Crystal record: Dy5Ni2In4 (Pbam)

The starting structure is Materials Project mp-607124.

Method
VASP relaxed the atoms and the lattice in PBE, with PBE PAW potentials (Ni_pv, In_d, Dy_3), a 520 eV cutoff, Gaussian smearing of 0.1 eV and 3×2×8 k-points along the computed cell's own vectors. The spins are collinear and spin–orbit coupling is left out, so no moment has an orbital part. An atom's moment is the part within a sphere round it, so the atoms' moments needn't add up to the cell's.

Computing times, on virtual CPUs of a shared Intel Xeon server
Method | k-points | Work | Runs | Total CPU time
PBE (VASP) | 3×2×8 | 1 cell of 22 atoms, relaxed | 5 | 14 h
A total includes any relaxation, mostly from another method's geometry, and further runs for band edges, spin states, other properties or references, whose cells and meshes can differ.

The 4f electrons of Dy are frozen in the core, as in Dy³⁺, so no computed moment includes theirs. By Hund's rules the free ion has 10 μB, from spin and orbit together, and a crystal's field can lower that. The PBE formation energy is against the pure elements, each relaxed by the same method, and has no fitted corrections. In a test on known compounds, such values lay typically 0.05 eV per atom from measured enthalpies, and over 0.18 in one case of ten. It doesn't show whether the crystal is stable against other compounds.

Results
Property | Method and value
Net spin moment of the 22-atom cell, without the 4f electrons of Dy | PBE gives 0.00 μB
Formation energy | PBE gives −0.535 eV/atom
Volume | PBE gives 23.44 Å³ per atom

In PBE the state given has no atom with a moment of 0.1 μB or more, and no gap or one of under 0.1 eV. Its spins started with sizes of 1.5 μB on Ni. The crystal was first relaxed from a start with parallel spins, and two other patterns of signs were then tried at that geometry. Both ended with much the same moments as the first. An order that wasn't tried may lie lower. The relaxation kept the symmetry of the atoms and their starting spins. Any distortions of under 0.02 Å were then averaged out.

Structure
The crystal is orthorhombic, Pbam (No. 55), with a = 7.990 Å, b = 17.881 Å, c = 3.609 Å. These and the sites are of the conventional cell, and the computed one has 22 atoms.

Element | Site | Position | Spin moment in PBE, without the 4f electrons of Dy (μB)
Ni | 4g | 0.0218, 0.1961, 0 | 0.00
In | 4g | 0.2927, 0.4311, 0 | 0.00
In | 4g | 0.4266, 0.1517, 0 | 0.00
Dy | 4h | 0.1147, 0.0883, 1/2 | 0.00
Dy | 4h | 0.2440, 0.2786, 1/2 | 0.00
Dy | 2d | 0, 1/2, 1/2 | 0.00

Experiment
The measured lattice constant c is 3.599 Å (J. Solid State Chem. 181, 878, 2008), while PBE gives 3.609 Å. The measured lattice constant a is 7.877 Å (J. Solid State Chem. 181, 878, 2008), while PBE gives 7.990 Å. The measured lattice constant b is 17.842 Å (J. Solid State Chem. 181, 878, 2008), while PBE gives 17.881 Å.